Computed properties of Pd4ZrSi (P-6)

This crystal was modelled from Pd4GeSi (P-6; itself made from Pd2Si by substitution) by replacing Ge by Zr.

How was it computed?
r2SCAN: meta-GGA DFT (VASP), gave the structure
PBE: plane-wave DFT (Quantum ESPRESSO), relaxed for itself
PET-OMAD-S: machine-learned potential, relaxed for itself

Computing times, on virtual CPUs of a shared server
Method | k-points | One run
r2SCAN (VASP) | 6×6×5 | not given
PBE (Quantum ESPRESSO) | 6×6×5 | 4.3 min on 8 CPUs
r2SCAN+rVV10 (VASP) | 6×6×5 | not given
PET-OMAD-S | n/a | under 1 s on 1 CPU
One run is the wall time to compute the 18-atom cell from scratch, at fixed geometry with those k-points, plus any analysis of its bands, orbitals and charges, which differs between methods.

The cell's proportions changed by 24% as it relaxed. The density of states is a broadened average over interpolated bands, and can be 20% or more from the value at the Fermi level itself.

Where are the atoms?
The crystal is hexagonal (P-6). Its primitive cell in fractional coordinates:
a, b, c = 7.272, 7.272, 6.135 Å; α, β, γ = 90°, 90°, 120°
Si 0.3333 0.6667 0
Si 0 0 0.2257
Si 0 0 0.7743
Zr 0.6667 0.3333 0
Zr 0.6667 0.3333 0.5
Zr 0.3333 0.6667 0.5
Pd 0.7093 0.7197 0
Pd 0.2803 0.9896 0
Pd 0.0104 0.2907 0
Pd 0.367 0.3777 0.2466
Pd 0.6223 0.9892 0.2466
Pd 0.0108 0.633 0.2466
Pd 0.7573 0.7479 0.5
Pd 0.2521 0.0094 0.5
Pd 0.9906 0.2427 0.5
Pd 0.367 0.3777 0.7534
Pd 0.6223 0.9892 0.7534
Pd 0.0108 0.633 0.7534

What does the calculation predict?
Property | Method and value
Formation energy (eV/atom) | r2SCAN gives −0.632, PBE gives −0.622, PET-OMAD-S gives −0.690
Volume per atom (Å³) | r2SCAN gives 15.61, PBE gives 15.93, PET-OMAD-S gives 15.19
Bulk modulus (GPa) | PET-OMAD-S gives 174
Density of states within 0.4 eV of E_F (states/eV per atom) | r2SCAN gives 0.38, PBE gives 0.41

It has no band gap in r2SCAN, and the states at the Fermi level are mainly Pd d and Zr d.

What is known of its stability?
At 0 K, PET-OMAD-S finds no imaginary vibration in a supercell of 36 atoms.